Sr4MgS5 (I4/mmm)

This crystal was modelled from Sr4CaS5 (I4/mmm) by replacing Ca by Mg.

How was it computed?
We optimised the atoms and lattice with plane-wave r2SCAN in VASP, keeping the symmetry. We then ran the hybrid HSE06 (VASP) on the result. For comparison we relaxed it with PBEsol (VASP).

Computing times, on virtual CPUs of a shared Intel Xeon server
Method | k-points | One run
r2SCAN (VASP) | 6×6×6 | 3 min on 2 CPUs
PBEsol (VASP) | 6×6×6 | 2.5 min on 1 CPU
TASK (VASP) | 6×6×6 | 4.9 min on 1 CPU
HSE06 (VASP) | 3×3×3 | 2.4 min on 8 CPUs
DD-PBE0 (VASP) | 3×3×3 | 3.1 min on 8 CPUs
One run is the wall time to compute the 10-atom cell from scratch, at fixed geometry with those k-points, plus any analysis of its bands, orbitals and charges, which differs between methods. One run of DD-PBE0 (VASP) leaves out the run for its permittivity.

A machine-learned potential finds that this structure, once disturbed, distorts and gains at least 16 meV per atom. The formation energy's elemental references include the S8 molecule.

Where are the atoms?
The crystal is tetragonal, I4/mmm (No. 139), with a = 4.209 Å, c = 29.274 Å. Its sites are S 2b (0, 0, 1/2), 4e (0, 0, 0.0913), 4e (0, 0, 0.3009); Mg 2a (0, 0, 0); Sr 4e (0, 0, 0.1974), 4e (0, 0, 0.4044). Sr has 6 S at 2.80 to 3.11 Å; Mg has 6 S at 2.67 to 2.98 Å.

What does the calculation predict?
Property | Method and value
Band gap (eV) | r2SCAN gives 2.70, HSE06 gives 3.25, PBEsol gives 2.13
Formation energy (eV/atom) | r2SCAN gives −2.223, PBEsol gives −1.974
Volume per atom (Å³) | r2SCAN gives 25.93, PBEsol gives 25.12
Bulk modulus (GPa) | r2SCAN gives 54, PBEsol gives 55
Harmonic-mean electron mass (m_e) | r2SCAN gives 0.453, PBEsol gives 0.426
Harmonic-mean hole mass (m_e) | r2SCAN gives 0.69, PBEsol gives 0.57

In r2SCAN the gap is nearly direct; the valence edge is mainly S p; the conduction edge is mainly Sr d.

What is known of its stability?
At 0 K, PBEsol finds it unstable, with imaginary vibration at the zone centre (down to 129i cm⁻¹).